Relaxed structures: Ti3Co3Ge2Si

The amount of As in Ti3Co3Ge2Si was varied, by putting it in place of one Ge atom in cells of 27 and 18 atoms. In each cell the atoms and the lattice relaxed.

As substituting for Ge in Ti3Co3Ge2Si (P-62m), 16.7% As, spin-polarized, relaxed in PBEsol (Quantum ESPRESSO):
{"group": "R3", "cell": {"a": 10.515, "c": 10.97}, "sites": [["As", "3a", 0, 0, 0.3329], ["Co", "9b", 0.1574, 0.745, 0.6678], ["Co", "9b", 0.158, 0.7458, 0.3327], ["Co", "9b", 0.1586, 0.7446, 0], ["Ge", "3a", 0, 0, 0.6669], ["Ge", "3a", 0, 0, 0.9998], ["Ge", "9b", 0.0003, 0.3335, 0.6665], ["Si", "9b", 0.0015, 0.6675, 0.5002], ["Ti", "9b", 0.0501, 0.1919, 0.8333], ["Ti", "9b", 0.0507, 0.192, 0.5002], ["Ti", "9b", 0.0524, 0.1931, 0.166]]}

As substituting for Ge in Ti3Co3Ge2Si (P-62m), 25% As, spin-polarized, relaxed in PBEsol (Quantum ESPRESSO):
{"group": "P-6", "cell": {"a": 6.074, "c": 7.303}, "sites": [["As", "1a", 0, 0, 0], ["Co", "3j", 0.4271, 0.097, 0], ["Co", "3k", 0.43, 0.0965, 0.5], ["Ge", "1b", 0, 0, 0.5], ["Ge", "1c", "1/3", "2/3", 0], ["Ge", "1d", "1/3", "2/3", 0.5], ["Si", "2i", "2/3", "1/3", 0.2498], ["Ti", "6l", 0.0896, 0.7558, 0.2507]]}
